Computed properties of Ti2NbHfSi4 (Pmmm)

Ti2NbHfSi4 was built from Ti2NbVSi4 (Pmm2; itself made from TiSi by substitution) by replacing V by Hf.

Method
The geometry is from PBE (VASP, 500 eV cutoff) under symmetry constraints. Values from the machine-learned potential PET-OMat-S follow a separate relaxation.

Computing times, on virtual CPUs of a shared server
Method | k-points | One run
PBE (VASP) | 11×5×8 | 5.3 min on 1 CPU
TPSS (VASP) | 11×5×8 | 5.3 min on 4 CPUs
PET-OMat-S | n/a | under 1 s on 1 CPU
One run is the wall time to compute the 8-atom cell from scratch, at fixed geometry with those k-points, plus any analysis of its bands, orbitals and charges, which differs between methods.

A machine-learned potential finds that this structure, once disturbed, distorts and gains at least 281 meV per atom. The density of states is a broadened average over interpolated bands, and can be 20% or more from the value at the Fermi level itself. A review of the runs doubts the density of states, as the average over energy may be far from the value at the Fermi level itself, and can even change the other way.

Structure
The crystal is orthorhombic (Pmmm). Its primitive cell in JSON:
{"lattice_angstrom": [[3.6566, 0.0, 0.0], [0.0, 7.5872, 0.0], [0.0, 0.0, 4.5422]], "species": ["Si", "Si", "Si", "Si", "Ti", "Ti", "Hf", "Nb"], "fractional": [[0.0, 0.7615, 0.5508], [0.0, 0.2385, 0.5508], [0.5, 0.242, 0.0508], [0.5, 0.758, 0.0508], [0.5, 0.0, 0.5508], [0.0, 0.0, 0.0508], [0.5, 0.5, 0.5508], [0.0, 0.5, 0.0508]]}

Properties
Method | Formation energy (eV/atom) | Volume per atom (Å³) | Density of states at E_F (states/eV per atom)
PBE | −0.452 | 15.75 | 0.58
PET-OMat-S | −0.455 | 15.86 | n/a

It has no band gap in PBE, and the states at the Fermi level are mainly Ti d and Nb d.

Stability
At 0 K, PET-OMat-S finds it unstable, with imaginary vibration at the zone centre (down to 74i cm⁻¹).